Relaxed structures: GeSi4C

One point defect at a time was put into GeSi4C: C vacancy; Si vacancy (site 4 of 4); H interstitial. The perfect cell has 30 atoms. Its lattice was held, and the atoms relaxed.

A neutral C vacancy in GeSi4C (Imm2), 30-atom cell, relaxed in LDA (GPAW):
29
Lattice="0 -7.1243 3.6272 0 -3.5621 -7.2543 7.7299 -5.3432 -1.8136" pbc="T T T"
Si 6.68 -8.905 -7.254
C 7.641 -10.634 -7.155
Si 5.31 -12.467 -5.441
Si 3.826 -10.734 -5.45
Si 5.27 -8.944 -5.439
Si 3.913 -7.102 -5.445
C 7.641 -14.301 -3.726
Si 6.786 -9.163 -3.693
Si 2.495 -3.449 -3.66
Si 6.749 -12.546 -3.648
Si 2.495 -10.799 -3.595
Ge 1.062 -8.921 -3.623
Si 2.55 -7.124 -3.627
Ge 1.062 -5.327 -3.632
Si 5.404 -8.892 -1.855
Si 5.404 -12.481 -1.772
Si 3.952 -10.686 -1.814
Si 3.913 -7.147 -1.809
C 0.002 -5.479 -1.812
Si 5.27 -5.305 -1.816
Si 3.826 -3.515 -1.805
Ge 0.692 -8.967 0.036
Si 6.749 -8.827 0.021
Si 2.449 -7.273 -0.008
Ge 1.092 -5.343 0
Si 2.449 -3.413 0.008
Ge 0.692 -1.72 -0.036
Si 6.786 -12.21 0.066
C 0.002 -5.207 1.812

A neutral Si vacancy (site 4 of 4) in GeSi4C (Imm2), 30-atom cell, relaxed in LDA (GPAW) (doubtful: the result may have an error that comes from the set-up or the analysis):
29
Lattice="0 -7.1243 3.6272 0 -3.5621 -7.2543 7.7299 -5.3432 -1.8136" pbc="T T T"
Si 6.685 -8.872 -7.48
C 7.631 -10.584 -7.324
Si 5.297 -8.944 -5.567
Si 3.817 -10.686 -5.441
Si 3.964 -7.074 -5.386
Si 5.297 -12.429 -5.314
Si 6.689 -9.081 -3.658
Ge 0.902 -8.874 -3.665
C 7.587 -14.249 -3.627
C 7.631 -10.789 -3.557
Si 2.45 -10.699 -3.62
Si 2.496 -7.142 -3.632
Ge 0.96 -5.343 -3.627
Si 2.496 -3.544 -3.623
Si 6.685 -12.501 -3.401
Si 5.457 -5.341 -2.353
Si 3.964 -3.612 -1.868
Si 3.893 -10.787 -1.788
Si 5.231 -8.905 -1.814
Si 3.893 -7.024 -1.839
C 0.026 -2.219 -1.84
Si 5.457 -12.47 -1.275
Ge 0.948 -1.846 -0.115
Ge 0.902 -8.936 0.037
Si 6.689 -8.73 0.031
Si 2.45 -7.111 -0.007
Si 2.633 -3.562 0
Ge 0.948 -5.278 0.115
C 0.026 -4.905 1.84

A neutral H interstitial in GeSi4C (Imm2), 30-atom cell, relaxed in LDA (GPAW):
31
Lattice="0 -7.1243 3.6272 0 -3.5621 -7.2543 7.7299 -5.3432 -1.8136" pbc="T T T"
Si 6.677 -8.908 -7.327
C 7.59 -10.689 -7.192
Si 5.217 -12.467 -5.502
Si 3.936 -10.594 -5.459
Si 5.368 -8.817 -5.457
Si 3.845 -7.124 -5.482
C 7.588 -14.253 -3.996
Ge 0.955 -8.917 -3.878
Si 6.66 -12.473 -3.732
Si 2.487 -10.674 -3.687
C 7.596 -10.691 -3.671
Si 2.426 -7.126 -3.702
Si 6.699 -8.888 -3.616
Ge 0.926 -5.347 -3.63
Si 2.487 -3.637 -3.641
C 7.629 -7.117 -3.412
Si 5.289 -12.497 -1.879
Si 3.863 -10.682 -1.851
Si 3.785 -7.172 -1.873
Si 5.261 -8.898 -1.841
Si 5.23 -5.398 -1.835
Si 3.843 -3.598 -1.811
H 0.705 -8.906 -1.453
C 7.574 -10.703 -0.133
Ge 0.912 -5.354 -0.08
Si 6.647 -12.486 -0.018
Si 6.649 -8.908 -0.029
Si 2.508 -7.032 0.016
Si 2.43 -3.583 -0.02
Ge 0.984 -1.766 0.158
Ge 1.427 -8.894 0.795
